Relaxed structures: ScCu2InO4

In ScCu2InO4, every Sc atom was replaced by Al, Ga or Lu. Each began in the structure of ScCu2InO4, and the atoms and the lattice relaxed within its symmetry.

AlCu2InO4 (P-3m1), held on the lattice of ScCu2InO4, relaxed in PBE:
{"group": "P-3m1", "cell": {"a": 3.299, "c": 11.551}, "sites": [["Al", "1a", 0, 0, 0], ["Cu", "2d", "1/3", "2/3", 0.2395], ["In", "1b", 0, 0, 0.5], ["O", "2d", "1/3", "2/3", 0.0765], ["O", "2d", "1/3", "2/3", 0.4022]]}
